Relaxed structures: BaGaBO3F2

In BaGaBO3F2, every F atom was replaced by H, Cl or Br. Each began in the structure of BaGaBO3F2, and the atoms and the lattice relaxed within its symmetry.

BaGaBO3F2 (P63/m), relaxed in PBEsol (VASP):
{"group": "P6_3/m", "cell": {"a": 4.88, "c": 9.484}, "sites": [["B", "2d", "1/3", "2/3", 0.75], ["Ba", "2b", 0, 0, 0], ["F", "4f", "1/3", "2/3", 0.0425], ["Ga", "2c", "1/3", "2/3", 0.25], ["O", "6h", 0.0654, 0.3714, 0.75]]}

BaGaBO3H2 (P63/m), held on the lattice of BaGaBO3F2, relaxed in PBEsol (VASP):
{"group": "P6_3/m", "cell": {"a": 4.88, "c": 9.484}, "sites": [["B", "2d", "1/3", "2/3", 0.75], ["Ba", "2b", 0, 0, 0], ["Ga", "2c", "1/3", "2/3", 0.25], ["H", "4f", "1/3", "2/3", 0.0666], ["O", "6h", 0.0762, 0.3646, 0.75]]}
